Ti3S4Se2 (Cm)

This crystal was derived from Hf3S4Se2 (Cm; itself made from HfS2 by substitution) by replacing Hf by Ti.

Our DFT code relaxed the cell in r2SCAN+rVV10, with our DFT code's soft PAW datasets, plane waves to 500 eV, Gaussian smearing of 0.1 eV. That geometry also served for optB88-vdW (VASP). A copy was also relaxed with rVV10 (our DFT code).

Computing times, on virtual CPUs of a shared AMD EPYC server
Method | k-points | One run
r2SCAN+rVV10 (our DFT code) | 8×8×4 | 2.3 min on 1 CPU
r2SCAN+rVV10 (VASP) | 8×8×4 | not given
rVV10 (our DFT code) | 8×8×4 | 76 s on 1 CPU
optB88-vdW (VASP) | 8×8×4 | not given
r2SCAN (our DFT code) | 8×8×4 | 86 s on 1 CPU
HSE06 (our DFT code) | 8×8×4 | 1.8 min on 6 CPUs
PBEsol+DMFT (w2dynamics) | 10×10×4 | not given
One run is the wall time to compute the 9-atom cell from scratch, at fixed geometry with those k-points, plus any analysis of its bands, orbitals and charges, which differs between methods. DMFT's k-points and times are for primitive cells, which can have fewer atoms, and one run covers its bands and all the iterations of its loop.

The formation energy's elemental references include the S8 molecule. The density of states is a broadened average over interpolated bands, and can be 20% or more from the value at the Fermi level itself.

The crystal is monoclinic (Cm). Its primitive cell in POSCAR format:
Ti3S4Se2
1.0
0 -3.4521 0
-6.5991 1.7261 0.0678
2.4604 0 -8.0258
S Se Ti
4 2 3
Direct
0.1925 0.385 0.1422
0.478 0.9561 0.1877
0.857 0.714 0.4748
0.5245 0.049 0.8093
0.8032 0.6064 0.8659
0.1351 0.2701 0.5296
0.0037 0.0074 0.0008
0.6679 0.3359 0.3268
0.3381 0.6761 0.6629

Formation energy (eV/atom): r2SCAN+rVV10 gives −1.503, rVV10 gives −1.326
Volume per atom (Å³): r2SCAN+rVV10 gives 20.25, rVV10 gives 20.61
Bulk modulus (GPa): rVV10 gives 40
Density of states at E_F (states/eV per atom): r2SCAN+rVV10 gives 0.14, rVV10 gives 0.23, optB88-vdW gives 0.22
Shear modulus (GPa): rVV10 gives 25

It has no band gap in r2SCAN+rVV10, and the states at the Fermi level are mainly Ti d. Dynamical mean-field theory (PBEsol+DMFT in w2dynamics; U = 3.7 eV and J = 0.57 eV on Ti d; a static U of 3 eV on S p and 3 eV on Se p) describes the paramagnet at 600 K. Such results depend on U and J, and some true Mott insulators stay metals. The paramagnet is a Fermi liquid. It has a mass enhancement of 1.1 and no large unscreened d moment.